Sr4ZnCdSn4O2S12 (P-4)

This crystal was built from Sr2ZnGe2OS6 (P-421m) by replacing 50% of the Zn by Cd in an ordered pattern, then replacing Ge by Sn.

Method
The DFT code relaxed the cell in HSE06, with the DFT code's soft PAW datasets, plane waves to 420 eV, Gaussian smearing of 0.02 eV, and energies, forces and stresses corrected to twice the k-points along each axis by r2SCAN's change. A copy was also relaxed with r2SCAN and the machine-learned potential MACE-MPA-0.

Computing times, on virtual CPUs of a shared AMD EPYC server
Method | k-points | One run
HSE06 | 2×2×3 | 2.7 min on 2 CPUs
r2SCAN | 3×3×4 | 97 s on 2 CPUs
r2SCAN+rVV10 | 3×3×4 | 49 s on 2 CPUs
MACE-MPA-0 | n/a | under 1 s on 1 CPU
One run is the wall time to compute the 24-atom cell from scratch, at fixed geometry with those k-points, plus any analysis of its bands, orbitals and charges, which differs between methods. Semilocal runs correct the energies, forces and stresses of HSE06 for a coarse k-mesh, and a single run's time leaves them out.

The formation energy's elemental references include the S8 molecule. The HSE06 k-mesh is coarse, which can put its gap about 0.05 eV off.

Structure
data_Sr4ZnCdSn4O2S12
_symmetry_space_group_name_H-M 'P-4'
_symmetry_Int_Tables_number 81
_cell_length_a 9.81
_cell_length_b 9.81
_cell_length_c 6.407
_cell_angle_alpha 90
_cell_angle_beta 90
_cell_angle_gamma 90
loop_
_atom_site_label
_atom_site_fract_x
_atom_site_fract_y
_atom_site_fract_z
O1 0 0.5 0.212
S1 0.6349 0.1319 0.2883
S2 0.0678 0.1744 0.2669
S3 0.3358 0.4409 0.2499
Cd1 0 0 0
Zn1 0.5 0.5 0
Sn1 0.1339 0.3709 0.0756
Sr1 0.3457 0.1585 0.5056

Properties
Property | HSE06 | r2SCAN | MACE-MPA-0
Band gap (eV) | 3.16 | 2.48 | n/a
Formation energy (eV/atom) | −1.317 | −1.415 | −1.227
Volume per atom (Å³) | 25.69 | 25.56 | 25.97
Bulk modulus (GPa) | 41 | 43 | 37
Harmonic-mean electron mass (m_e) | 0.260 | 0.269 | n/a

In HSE06 the gap is nearly direct.

Stability
At 0 K, PBEsol in a DFT program finds no imaginary vibration at the zone centre.